Computed properties of Ca5As5P3 (Cm)

Ca5As5P3 was built from Ca5P8 (C2/m) by replacing 62.5% of the P by As in an ordered pattern.

How was it computed?
Our DFT code relaxed the cell in r2SCAN, with our DFT code's soft PAW datasets, plane waves to 500 eV, Gaussian smearing of 0.02 eV. That geometry also served for the hybrid HSE06 (our DFT code). A copy was also relaxed with PBEsol (our DFT code).

Computing times, on virtual CPUs of a shared AMD EPYC server
Method | k-points | One run
r2SCAN (our DFT code) | 5×5×4 | 2.9 min on 1 CPU
PBEsol (our DFT code) | 5×5×4 | 2 min on 1 CPU
LAK (VASP) | 5×5×4 | not given
HSE06 (our DFT code) | 3×3×2 | 51 s on 2 CPUs
DSH (our DFT code) | 3×3×2 | 85 s on 2 CPUs
One run is the wall time to compute the 13-atom cell from scratch, at fixed geometry with those k-points, plus any analysis of its bands, orbitals and charges, which differs between methods. One run of DSH (our DFT code) leaves out the run for its permittivity.

The formation energy's elemental references include orthorhombic P.

Where are the atoms?
The crystal is monoclinic (Cm). Its primitive cell in POSCAR format:
Ca5As5P3
1.0
3.5401 -6.1144 -0.0021
3.5401 6.1144 -0.0021
-2.3952 0 7.2651
As P Ca
5 3 5
Direct
0.2714 0.2714 0.7414
0.8925 0.5791 0.7408
0.1106 0.4211 0.2595
0.4211 0.1106 0.2595
0.5791 0.8925 0.7408
0.7205 0.7205 0.2586
0.4554 0.4554 0.3389
0.5532 0.5532 0.6592
0.9976 0.9976 0.0022
0.6743 0.3309 0.002
0.3309 0.6743 0.002
0.833 0.1604 0.4975
0.1604 0.833 0.4975

What does the calculation predict?
Band gap (eV): r2SCAN gives 1.25, HSE06 gives 1.63, PBEsol gives 0.80
Formation energy (eV/atom): r2SCAN gives −1.047, PBEsol gives −0.884
Volume per atom (Å³): r2SCAN gives 24.19, PBEsol gives 23.45
Mean static permittivity: r2SCAN gives 16.8

In r2SCAN the gap is nearly direct; the valence edge is mainly As p.

What is known of its stability?
At 0 K, r2SCAN finds no imaginary vibration at the zone centre. Its r2SCAN energy of mixing from Ca5P8 and Ca5As8 in the C2/m structure is −17 meV/atom.